Trigonal Zr3TiV2C6 from first principles

This crystal was built from Ta3TiV2C6 (P3m1; itself made from TaC by substitution) by replacing Ta by Zr.

Our DFT code relaxed the cell in r2SCAN, with our DFT code's soft PAW datasets, plane waves to 500 eV, Gaussian smearing of 0.1 eV. A copy was also relaxed with the hybrid HSE06 (our DFT code) and PBEsol (our DFT code).

Computing times, on virtual CPUs of a shared AMD EPYC server
Method | k-points | One run
r2SCAN (our DFT code) | 13×13×2 | 50 s on 1 CPU
r2SCAN (VASP) | 13×13×2 | not given
PBEsol (our DFT code) | 13×13×2 | 24 s on 1 CPU
r2SCAN+SOC (our DFT code) | 13×13×2 | 2.6 min on 1 CPU
HSE06 (our DFT code) | 12×12×2 | 72 s on 6 CPUs
One run is the wall time to compute the 12-atom cell from scratch, at fixed geometry with those k-points, plus any analysis of its bands, orbitals and charges, which differs between methods.

The formation energy's elemental references include diamond-cubic C. HSE06 tends to make a metal's bands too wide and its moments too large, so a GGA is often nearer to measurement. The density of states is a broadened average over interpolated bands, and can be 20% or more from the value at the Fermi level itself.

The crystal is trigonal, P3m1 (No. 156), with a = 3.174 Å, c = 15.358 Å. Its sites are C 1b (1/3, 2/3, 0.9294), 1a (0, 0, 0.7705), 1c (2/3, 1/3, 0.5888), 1b (1/3, 2/3, 0.4068), 1a (0, 0, 0.2258), 1c (2/3, 1/3, 0.0778); Ti 1c (2/3, 1/3, 0.8508); V 1a (0, 0, 0.0056), 1b (1/3, 2/3, 0.1498); Zr 1b (1/3, 2/3, 0.6799), 1a (0, 0, 0.4984), 1c (2/3, 1/3, 0.3165).

Property | Method and value
Formation energy (eV/atom) | r2SCAN gives −0.794, HSE06 gives −0.752, PBEsol gives −0.696
Volume per atom (Å³) | r2SCAN gives 11.17, HSE06 gives 10.96, PBEsol gives 10.90
Bulk modulus (GPa) | PBEsol gives 262
Density of states within 0.4 eV of E_F (states/eV per atom) | r2SCAN gives 0.32, HSE06 gives 0.23, PBEsol gives 0.36
Shear modulus (GPa) | PBEsol gives 173
Debye temperature from elasticity (K) | PBEsol gives 779

It has no band gap in r2SCAN. It has none in HSE06 either.

At 0 K, PBEsol finds an imaginary vibration in a supercell of 600 atoms, which may only come from too few k-points.